Relaxed structures: Hf3Zr2S10

A uniaxial stress strained a sheet of Hf3Zr2S10 along a shortest lattice vector. Positive strain is tensile. The atoms and the rest of the lattice relaxed, so that the only stress is the imposed one.

A sheet of Hf3Zr2S10, relaxed in r2SCAN (VASP):
15
Lattice="-1.83 -15.8449 0 3.6599 0 0 0 0 15.9346" pbc="T T F"
S 1.83 -14.804 6.538
S 0 -11.659 6.526
S 1.83 -8.443 6.521
S 0 -5.241 6.542
S 1.83 -2.106 6.55
Hf 1.83 -12.696 7.955
Zr 0 -9.522 7.956
Zr 1.83 -6.323 7.979
Hf 0 -3.149 7.979
Hf 1.83 0 7.967
S 0 -13.739 9.385
S 1.83 -10.604 9.393
S 0 -7.402 9.413
S 1.83 -4.186 9.409
S 0 -1.041 9.396

A sheet of Hf3Zr2S10, relaxed in PBEsol (VASP):
15
Lattice="-1.8045 -15.6173 0 3.609 0 0 0 0 15.9346" pbc="T T F"
S 1.804 -14.59 6.523
S 0 -11.485 6.513
S 1.804 -8.322 6.51
S 0 -5.172 6.526
S 1.804 -2.078 6.533
Hf 1.804 -12.51 7.956
Zr 0 -9.382 7.958
Zr 1.804 -6.235 7.977
Hf 0 -3.107 7.978
Hf 1.804 0 7.967
S 0 -13.539 9.402
S 1.804 -10.445 9.408
S 0 -7.296 9.425
S 1.804 -4.132 9.422
S 0 -1.027 9.412

A sheet of Hf3Zr2S10, +0.5% uniaxial strain along a shortest lattice vector, relaxed in r2SCAN (VASP):
15
Lattice="-1.8391 -15.8301 0 3.6781 0 0 0 0 15.9346" pbc="T T F"
S 1.839 -14.792 6.542
S 0 -11.65 6.529
S 1.839 -8.438 6.524
S 0 -5.239 6.545
S 1.839 -2.107 6.553
Hf 1.839 -12.684 7.955
Zr 0 -9.513 7.956
Zr 1.839 -6.317 7.979
Hf 0 -3.146 7.979
Hf 1.839 0 7.967
S 0 -13.723 9.382
S 1.839 -10.591 9.39
S 0 -7.392 9.41
S 1.839 -4.18 9.405
S 0 -1.038 9.393

A sheet of Hf3Zr2S10, +0.5% uniaxial strain along a shortest lattice vector, relaxed in PBEsol (VASP):
15
Lattice="-1.8135 -15.6026 0 3.6269 0 0 0 0 15.9346" pbc="T T F"
S 1.813 -14.579 6.526
S 0 -11.478 6.516
S 1.813 -8.317 6.513
S 0 -5.17 6.53
S 1.813 -2.079 6.536
Hf 1.813 -12.498 7.957
Zr 0 -9.374 7.958
Zr 1.813 -6.229 7.977
Hf 0 -3.104 7.978
Hf 1.813 0 7.967
S 0 -13.523 9.398
S 1.813 -10.433 9.405
S 0 -7.286 9.421
S 1.813 -4.125 9.419
S 0 -1.024 9.408

A sheet of Hf3Zr2S10, +1% uniaxial strain along a shortest lattice vector, relaxed in r2SCAN (VASP):
15
Lattice="-1.8482 -15.8151 0 3.6964 0 0 0 0 15.9346" pbc="T T F"
S 1.848 -14.781 6.545
S 0 -11.642 6.533
S 1.848 -8.433 6.528
S 0 -5.237 6.548
S 1.848 -2.107 6.556
Hf 1.848 -12.672 7.956
Zr 0 -9.504 7.956
Zr 1.848 -6.311 7.978
Hf 0 -3.143 7.979
Hf 1.848 0 7.967
S 0 -13.708 9.378
S 1.848 -10.578 9.387
S 0 -7.383 9.407
S 1.848 -4.173 9.402
S 0 -1.034 9.39

A sheet of Hf3Zr2S10, +1% uniaxial strain along a shortest lattice vector, relaxed in PBEsol (VASP):
15
Lattice="-1.8225 -15.5877 0 3.645 0 0 0 0 15.9346" pbc="T T F"
S 1.822 -14.568 6.53
S 0 -11.469 6.52
S 1.822 -8.312 6.517
S 0 -5.168 6.533
S 1.822 -2.08 6.54
Hf 1.822 -12.486 7.957
Zr 0 -9.365 7.958
Zr 1.822 -6.223 7.977
Hf 0 -3.101 7.978
Hf 1.822 0 7.967
S 0 -13.508 9.395
S 1.822 -10.42 9.401
S 0 -7.276 9.418
S 1.822 -4.118 9.415
S 0 -1.02 9.405

A sheet of Hf3Zr2S10, +1.5% uniaxial strain along a shortest lattice vector, relaxed in r2SCAN (VASP):
15
Lattice="-1.8574 -15.8001 0 3.7147 0 0 0 0 15.9346" pbc="T T F"
S 1.857 -14.769 6.548
S 0 -11.633 6.536
S 1.857 -8.427 6.531
S 0 -5.235 6.551
S 1.857 -2.108 6.559
Hf 1.857 -12.66 7.956
Zr 0 -9.495 7.956
Zr 1.857 -6.305 7.978
Hf 0 -3.14 7.979
Hf 1.857 0 7.967
S 0 -13.693 9.375
S 1.857 -10.566 9.384
S 0 -7.373 9.403
S 1.857 -4.167 9.398
S 0 -1.031 9.386

A sheet of Hf3Zr2S10, +1.5% uniaxial strain along a shortest lattice vector, relaxed in PBEsol (VASP):
15
Lattice="-1.8315 -15.5727 0 3.663 0 0 0 0 15.9346" pbc="T T F"
S 1.832 -14.557 6.533
S 0 -11.461 6.523
S 1.832 -8.307 6.52
S 0 -5.166 6.536
S 1.832 -2.081 6.543
Hf 1.832 -12.474 7.957
Zr 0 -9.356 7.958
Zr 1.832 -6.217 7.977
Hf 0 -3.098 7.978
Hf 1.832 0 7.967
S 0 -13.492 9.391
S 1.832 -10.407 9.398
S 0 -7.266 9.415
S 1.832 -4.111 9.412
S 0 -1.016 9.402

A sheet of Hf3Zr2S10, +1.5% uniaxial strain along a shortest lattice vector, other dimensions held, relaxed in r2SCAN (VASP):
15
Lattice="-1.8574 -15.8447 0 3.7147 0 0 0 0 15.9346" pbc="T T F"
S 0 -11.664 6.539
S 1.857 -8.45 6.534
S 1.857 -14.809 6.551
S 0 -5.248 6.553
S 1.857 -2.112 6.562
Hf 1.857 -12.696 7.956
Zr 0 -9.522 7.957
Zr 1.857 -6.323 7.978
Hf 0 -3.149 7.979
Hf 1.857 0 7.967
S 0 -13.732 9.373
S 1.857 -10.596 9.381
S 0 -7.395 9.401
S 1.857 -4.181 9.396
S 0 -1.035 9.384

A sheet of Hf3Zr2S10, +1.5% uniaxial strain along a shortest lattice vector, other dimensions held, relaxed in PBEsol (VASP):
15
Lattice="-1.8315 -15.6175 0 3.663 0 0 0 0 15.9346" pbc="T T F"
S 1.832 -14.597 6.535
S 0 -11.493 6.525
S 1.832 -8.329 6.523
S 0 -5.179 6.539
S 1.832 -2.085 6.546
Hf 1.832 -12.51 7.956
Zr 0 -9.383 7.958
Zr 1.832 -6.235 7.977
Hf 0 -3.107 7.978
Hf 1.832 0 7.967
S 0 -13.532 9.389
S 1.832 -10.438 9.395
S 0 -7.288 9.412
S 1.832 -4.125 9.409
S 0 -1.02 9.399
